Relaxed structures: TiTe2

Biaxial strain was applied to TiTe2 in the (11-20) plane. Positive strain is tensile. The atoms and the rest of the lattice relaxed, so that the only stress is the imposed one.

TiTe2 (P-3m1), relaxed in r2SCAN+D3(BJ) (our DFT code):
{"group": "P-3m1", "cell": {"a": 3.777, "c": 6.559}, "sites": [["Te", "2d", "1/3", "2/3", 0.2582], ["Ti", "1a", 0, 0, 0]]}

TiTe2 (P-3m1), relaxed in rVV10 (VASP):
{"group": "P-3m1", "cell": {"a": 3.832, "c": 6.625}, "sites": [["Te", "2d", "1/3", "2/3", 0.2601], ["Ti", "1a", 0, 0, 0]]}

TiTe2 (P-3m1), relaxed in HSE06+D3(BJ) (our DFT code):
{"group": "P-3m1", "cell": {"a": 3.682, "c": 6.247}, "sites": [["Te", "2d", "1/3", "2/3", 0.2712], ["Ti", "1a", 0, 0, 0]]}

TiTe2 (P-3m1), relaxed in optB88-vdW (SIESTA):
{"group": "P-3m1", "cell": {"a": 3.831, "c": 6.703}, "sites": [["Te", "2d", "1/3", "2/3", 0.2568], ["Ti", "1a", 0, 0, 0]]}

TiTe2 (P-3m1), -1% biaxial strain in the (11-20) plane, relaxed in r2SCAN+D3(BJ) (our DFT code):
{"group": "C2/m", "cell": {"a": 6.476, "b": 3.794, "c": 6.492, "beta": 90.0}, "sites": [["Te", "4i", 0.1656, 0.5, 0.7392], ["Ti", "2a", 0, 0, 0]]}

TiTe2 (P-3m1), -1% biaxial strain in the (11-20) plane, relaxed in rVV10 (VASP):
{"group": "C2/m", "cell": {"a": 6.57, "b": 3.852, "c": 6.558, "beta": 90.0}, "sites": [["Te", "4i", 0.1656, 0.5, 0.7376], ["Ti", "2a", 0, 0, 0]]}

TiTe2 (P-3m1), -1% biaxial strain in the (11-20) plane, relaxed in HSE06+D3(BJ) (our DFT code):
{"group": "C2/m", "cell": {"a": 6.315, "b": 3.699, "c": 6.183, "beta": 90.0}, "sites": [["Te", "4i", 0.1657, 0.5, 0.7265], ["Ti", "2a", 0, 0, 0]]}

TiTe2 (P-3m1), -1% biaxial strain in the (11-20) plane, relaxed in optB88-vdW (SIESTA):
{"group": "C2/m", "cell": {"a": 6.57, "b": 3.854, "c": 6.637, "beta": 90.0}, "sites": [["Te", "4i", 0.1657, 0.5, 0.7408], ["Ti", "2a", 0, 0, 0]]}

TiTe2 (P-3m1), -2% biaxial strain in the (11-20) plane, relaxed in r2SCAN+D3(BJ) (our DFT code):
{"group": "C2/m", "cell": {"a": 6.41, "b": 3.811, "c": 6.426, "beta": 90.0}, "sites": [["Te", "4i", 0.1646, 0.5, 0.7368], ["Ti", "2a", 0, 0, 0]]}

TiTe2 (P-3m1), -2% biaxial strain in the (11-20) plane, relaxed in rVV10 (VASP):
{"group": "C2/m", "cell": {"a": 6.504, "b": 3.874, "c": 6.492, "beta": 90.0}, "sites": [["Te", "4i", 0.1645, 0.5, 0.7353], ["Ti", "2a", 0, 0, 0]]}

TiTe2 (P-3m1), -2% biaxial strain in the (11-20) plane, relaxed in HSE06+D3(BJ) (our DFT code):
{"group": "C2/m", "cell": {"a": 6.251, "b": 3.716, "c": 6.12, "beta": 90.0}, "sites": [["Te", "4i", 0.1648, 0.5, 0.7244], ["Ti", "2a", 0, 0, 0]]}

TiTe2 (P-3m1), -2% biaxial strain in the (11-20) plane, relaxed in optB88-vdW (SIESTA):
{"group": "C2/m", "cell": {"a": 6.504, "b": 3.875, "c": 6.57, "beta": 90.0}, "sites": [["Te", "4i", 0.1646, 0.5, 0.7387], ["Ti", "2a", 0, 0, 0]]}

TiTe2 (P-3m1), -3% biaxial strain in the (11-20) plane, relaxed in r2SCAN+D3(BJ) (our DFT code):
{"group": "C2/m", "cell": {"a": 6.345, "b": 3.829, "c": 6.361, "beta": 90.0}, "sites": [["Te", "4i", 0.1636, 0.5, 0.7343], ["Ti", "2a", 0, 0, 0]]}

TiTe2 (P-3m1), -3% biaxial strain in the (11-20) plane, relaxed in rVV10 (VASP):
{"group": "C2/m", "cell": {"a": 6.438, "b": 3.897, "c": 6.426, "beta": 90.0}, "sites": [["Te", "4i", 0.1634, 0.5, 0.7332], ["Ti", "2a", 0, 0, 0]]}

TiTe2 (P-3m1), -3% biaxial strain in the (11-20) plane, relaxed in HSE06+D3(BJ) (our DFT code):
{"group": "C2/m", "cell": {"a": 6.188, "b": 3.734, "c": 6.058, "beta": 90.0}, "sites": [["Te", "4i", 0.1639, 0.5, 0.7223], ["Ti", "2a", 0, 0, 0]]}

TiTe2 (P-3m1), -3% biaxial strain in the (11-20) plane, relaxed in optB88-vdW (SIESTA):
{"group": "C2/m", "cell": {"a": 6.438, "b": 3.892, "c": 6.503, "beta": 90.0}, "sites": [["Te", "4i", 0.1635, 0.5, 0.7363], ["Ti", "2a", 0, 0, 0]]}

TiTe2 (P-3m1), -3% biaxial strain in the (11-20) plane, other dimensions held, relaxed in r2SCAN+D3(BJ) (our DFT code):
{"group": "C2/m", "cell": {"a": 6.345, "b": 3.776, "c": 6.361, "beta": 90.0}, "sites": [["Te", "4i", 0.1646, 0.5, 0.733], ["Ti", "2a", 0, 0, 0]]}

TiTe2 (P-3m1), -3% biaxial strain in the (11-20) plane, other dimensions held, relaxed in rVV10 (VASP):
{"group": "C2/m", "cell": {"a": 6.438, "b": 3.832, "c": 6.426, "beta": 90.0}, "sites": [["Te", "4i", 0.1646, 0.5, 0.7316], ["Ti", "2a", 0, 0, 0]]}

TiTe2 (P-3m1), -3% biaxial strain in the (11-20) plane, other dimensions held, relaxed in HSE06+D3(BJ) (our DFT code):
{"group": "C2/m", "cell": {"a": 6.188, "b": 3.683, "c": 6.058, "beta": 90.0}, "sites": [["Te", "4i", 0.1648, 0.5, 0.7211], ["Ti", "2a", 0, 0, 0]]}

TiTe2 (P-3m1), -3% biaxial strain in the (11-20) plane, other dimensions held, relaxed in optB88-vdW (SIESTA):
{"group": "C2/m", "cell": {"a": 6.438, "b": 3.832, "c": 6.503, "beta": 90.0}, "sites": [["Te", "4i", 0.165, 0.5, 0.7346], ["Ti", "2a", 0, 0, 0]]}
